Relaxed structures: Sc4AlInN6

One point defect at a time was put into Sc4AlInN6: N vacancy (site 1 of 2); Sc vacancy (site 2 of 2); F interstitial. The perfect cell has 48 atoms. Its lattice was held, and the atoms relaxed.

A neutral N vacancy (site 1 of 2) in Sc4AlInN6 (C2/m), 48-atom cell, relaxed in r2SCAN:
47
Lattice="1.5754 -6.7127 4.7047 1.5754 -6.7127 -4.7047 7.906 2.2442 4.7047" pbc="T T T"
Sc 1.649 -6.694 -3.192
Sc 3.13 -8.94 -1.553
Sc 3.142 -4.491 -1.575
N 3.055 -6.719 -1.538
N 4.723 -9.105 0.002
In 4.748 -6.725 -0.01
N 1.541 -4.68 -0.001
N 7.888 -4.617 0.037
N 4.724 -4.314 -0.014
In 1.579 -2.229 0.01
Al 7.885 -6.681 0.058
Al 1.705 -6.721 0.171
N 6.283 -11.199 1.507
Sc 6.316 -8.991 1.537
Sc 6.214 -4.457 1.485
N 3.212 -2.225 1.541
Sc 3.198 0.018 1.539
N 3.174 -11.19 1.597
Sc 3.175 -8.969 1.564
N 3.106 -6.729 1.563
N 6.384 -6.68 1.561
N 9.393 -6.691 1.57
Sc 3.133 -4.452 1.577
N 6.275 -2.252 1.578
Sc 7.889 -11.19 3.103
Sc 4.747 -6.71 3.134
N 4.63 -4.485 3.138
Sc 4.74 -2.228 3.134
N 4.786 0.023 3.145
N 7.826 -8.963 3.157
N 4.786 -8.947 3.152
Sc 7.881 -6.826 3.157
N 1.624 -4.456 3.164
Sc 7.876 -2.121 3.174
N 7.843 0.001 3.167
In 6.492 -4.468 4.531
Al 6.275 -8.954 4.682
In 9.48 -8.972 4.725
N 6.313 -6.895 4.703
N 3.153 -6.555 4.716
N 9.459 -6.507 4.704
Al 3.234 -4.464 4.666
N 6.321 -2.05 4.715
Sc 7.894 -6.697 6.271
N 7.982 -4.459 6.295
Sc 7.899 -2.246 6.263
Sc 9.475 -4.464 7.867

A neutral N vacancy (site 1 of 2) in Sc4AlInN6 (C2/m), 48-atom cell, relaxed in PBEsol:
47
Lattice="1.5684 -6.6842 4.6785 1.5684 -6.6842 -4.6785 7.8705 2.2346 4.6785" pbc="T T T"
Sc 1.64 -6.667 -3.174
Sc 3.13 -4.47 -1.567
Sc 3.118 -8.903 -1.549
N 3.04 -6.69 -1.54
N 4.701 -9.067 0.002
In 4.726 -6.697 -0.01
N 1.533 -4.659 -0.003
N 7.852 -4.598 0.038
N 4.703 -4.295 -0.013
In 1.572 -2.22 0.01
Al 4.683 -2.232 -0.019
Al 7.848 -6.654 0.051
Al 1.688 -6.692 0.164
N 6.257 -11.152 1.509
Sc 6.288 -8.951 1.528
Sc 6.184 -4.44 1.478
N 3.199 -2.215 1.544
Sc 3.183 0.017 1.536
N 3.166 -11.142 1.592
Sc 3.16 -8.926 1.557
N 3.091 -6.7 1.566
N 6.357 -6.651 1.564
N 9.35 -6.664 1.571
Sc 3.118 -4.435 1.565
N 6.245 -2.244 1.576
Sc 7.854 -11.142 3.081
N 4.765 -8.909 3.125
N 7.79 -8.925 3.129
Sc 7.847 -6.798 3.141
Sc 4.726 -6.681 3.115
N 4.612 -4.467 3.11
N 1.62 -4.436 3.137
Sc 4.719 -2.221 3.118
N 4.768 0.022 3.121
N 7.804 0 3.139
Sc 7.843 -2.111 3.153
In 6.467 -4.449 4.504
Al 3.211 -4.446 4.646
In 9.438 -8.932 4.697
N 6.285 -6.865 4.678
N 3.138 -6.527 4.692
N 9.415 -6.48 4.676
N 6.294 -2.042 4.687
Sc 7.858 -6.668 6.236
Sc 7.863 -2.235 6.231
N 7.945 -4.439 6.272
Sc 9.434 -4.445 7.823

A neutral Sc vacancy (site 2 of 2) in Sc4AlInN6 (C2/m), 48-atom cell, relaxed in r2SCAN:
{"group": "C2", "cell": {"a": 13.79, "b": 9.409, "c": 10.482, "beta": 128.44}, "sites": [["Al", "4c", 0.1255, 0.3693, 0.8815], ["Al", "4c", 0.1273, 0.8772, 0.3789], ["In", "2a", 0, 0.8835, 0], ["In", "2b", 0, 0.3765, 0.5], ["In", "4c", 0.2407, 0.3711, 0.2411], ["N", "4c", 0.0484, 0.8743, 0.6804], ["N", "4c", 0.0497, 0.3836, 0.194], ["N", "4c", 0.0658, 0.5448, 0.6921], ["N", "4c", 0.0669, 0.2088, 0.696], ["N", "4c", 0.067, 0.7073, 0.1946], ["N", "4c", 0.0715, 0.0261, 0.2121], ["N", "4c", 0.1829, 0.5376, 0.054], ["N", "4c", 0.1853, 0.0407, 0.5582], ["N", "4c", 0.1868, 0.7121, 0.5578], ["N", "4c", 0.1935, 0.2104, 0.055], ["N", "4c", 0.1985, 0.3742, 0.5666], ["N", "4c", 0.1994, 0.877, 0.0675], ["Sc", "2a", 0, 0.5292, 0], ["Sc", "2b", 0, 0.0392, 0.5], ["Sc", "2b", 0, 0.711, 0.5], ["Sc", "4c", 0.1204, 0.2092, 0.3661], ["Sc", "4c", 0.1215, 0.0452, 0.8766], ["Sc", "4c", 0.1219, 0.7088, 0.874], ["Sc", "4c", 0.1258, 0.5433, 0.3779], ["Sc", "4c", 0.2435, 0.0459, 0.2419], ["Sc", "4c", 0.2497, 0.7091, 0.2514]]}

A neutral Sc vacancy (site 2 of 2) in Sc4AlInN6 (C2/m), 48-atom cell, relaxed in PBEsol:
{"group": "C2", "cell": {"a": 13.731, "b": 9.357, "c": 10.435, "beta": 128.44}, "sites": [["Al", "4c", 0.1255, 0.3703, 0.8802], ["Al", "4c", 0.1272, 0.8764, 0.379], ["In", "2a", 0, 0.884, 0], ["In", "2b", 0, 0.3763, 0.5], ["In", "4c", 0.2406, 0.371, 0.2409], ["N", "4c", 0.0485, 0.8742, 0.6805], ["N", "4c", 0.0498, 0.3834, 0.1942], ["N", "4c", 0.0661, 0.5451, 0.6929], ["N", "4c", 0.0669, 0.2076, 0.6959], ["N", "4c", 0.067, 0.7064, 0.1946], ["N", "4c", 0.0714, 0.0273, 0.212], ["N", "4c", 0.1828, 0.5392, 0.054], ["N", "4c", 0.1851, 0.0418, 0.558], ["N", "4c", 0.1865, 0.7109, 0.5574], ["N", "4c", 0.1932, 0.2092, 0.0551], ["N", "4c", 0.1988, 0.3741, 0.5669], ["N", "4c", 0.2, 0.877, 0.0676], ["Sc", "2a", 0, 0.5298, 0], ["Sc", "2b", 0, 0.0395, 0.5], ["Sc", "2b", 0, 0.7103, 0.5], ["Sc", "4c", 0.1206, 0.2092, 0.3666], ["Sc", "4c", 0.1216, 0.0452, 0.8766], ["Sc", "4c", 0.1221, 0.7091, 0.8742], ["Sc", "4c", 0.1259, 0.5431, 0.3779], ["Sc", "4c", 0.2436, 0.0463, 0.242], ["Sc", "4c", 0.2497, 0.7087, 0.2513]]}

A neutral F interstitial in Sc4AlInN6 (C2/m), 48-atom cell, spin-polarized, relaxed in r2SCAN:
49
Lattice="1.5754 -6.7127 4.7047 1.5754 -6.7127 -4.7047 7.906 2.2442 4.7047" pbc="T T T"
Sc 3.087 -8.943 -1.597
N 3.04 -6.69 -1.576
Sc 3.073 -4.456 -1.577
F 3.836 -12.094 0
N 4.681 -9.032 0
In 4.67 -6.668 0
Al 7.863 -6.672 0
N 1.509 -4.665 0
N 7.833 -4.559 0
N 4.699 -4.309 0
In 1.49 -2.438 0
Al 4.694 -2.231 0
N 6.19 -11.182 1.506
N 9.303 -6.674 1.53
Sc 6.271 -4.44 1.54
N 6.187 -2.23 1.544
Sc 3.087 -8.943 1.597
Sc 6.296 -8.871 1.598
N 3.04 -6.69 1.576
N 6.318 -6.665 1.557
Sc 3.073 -4.456 1.577
Sc 9.439 -4.461 1.572
N 3.2 -2.23 1.555
Sc 3.158 -0.021 1.568
N 3.004 -11.005 1.813
N 1.428 -4.293 2.892
Sc 4.733 -6.734 3.136
Sc 7.86 -6.673 3.137
N 7.91 -4.454 3.13
Sc 4.721 -2.158 3.107
N 4.742 0.048 3.148
Sc 7.847 -11.152 3.165
N 4.775 -8.943 3.15
N 7.762 -8.942 3.161
N 4.614 -4.469 3.199
Sc 7.809 -2.221 3.152
N 7.727 0.038 3.175
In 9.447 -8.875 4.705
N 3.341 -7.071 4.705
N 6.302 -6.839 4.705
N 9.439 -6.511 4.705
In 6.334 -4.477 4.705
Al 9.454 -4.456 4.705
Al 3.473 -4.144 4.705
N 6.227 -2.05 4.705
Sc 7.86 -6.673 6.272
N 7.91 -4.454 6.28
Sc 7.809 -2.221 6.258
Sc 9.439 -4.461 7.837

A neutral F interstitial in Sc4AlInN6 (C2/m), 48-atom cell, spin-polarized, relaxed in PBEsol:
49
Lattice="1.5684 -6.6842 4.6785 1.5684 -6.6842 -4.6785 7.8705 2.2346 4.6785" pbc="T T T"
Sc 3.076 -8.903 -1.589
N 3.027 -6.662 -1.575
Sc 3.066 -4.437 -1.565
F 3.769 -12.055 0
N 4.661 -8.984 0
In 4.651 -6.638 0
Al 7.82 -6.641 0
N 1.502 -4.648 0
N 7.793 -4.548 0
N 4.68 -4.286 0
In 1.488 -2.422 0
Al 4.669 -2.218 0
N 6.162 -11.137 1.509
N 9.266 -6.65 1.534
Sc 6.245 -4.422 1.536
N 6.16 -2.22 1.547
Sc 3.076 -8.903 1.589
Sc 6.266 -8.835 1.584
N 3.027 -6.662 1.575
N 6.295 -6.637 1.556
Sc 3.066 -4.437 1.565
Sc 9.399 -4.449 1.563
N 3.191 -2.223 1.557
Sc 3.138 -0.018 1.558
N 3.009 -10.956 1.805
N 1.441 -4.271 2.873
Sc 7.813 -11.106 3.142
N 4.759 -8.907 3.122
N 7.729 -8.904 3.131
Sc 4.706 -6.702 3.121
Sc 7.822 -6.644 3.12
N 7.877 -4.434 3.104
Sc 4.697 -2.151 3.094
Sc 7.777 -2.208 3.132
N 4.727 0.048 3.123
N 7.697 0.034 3.144
N 4.593 -4.453 3.17
In 9.39 -8.832 4.679
N 3.329 -7.031 4.679
N 6.277 -6.816 4.679
N 9.397 -6.485 4.679
In 6.304 -4.456 4.679
Al 9.409 -4.439 4.679
Al 3.434 -4.135 4.679
N 6.204 -2.04 4.679
Sc 7.822 -6.644 6.237
Sc 7.777 -2.208 6.225
N 7.877 -4.434 6.253
Sc 9.399 -4.449 7.794
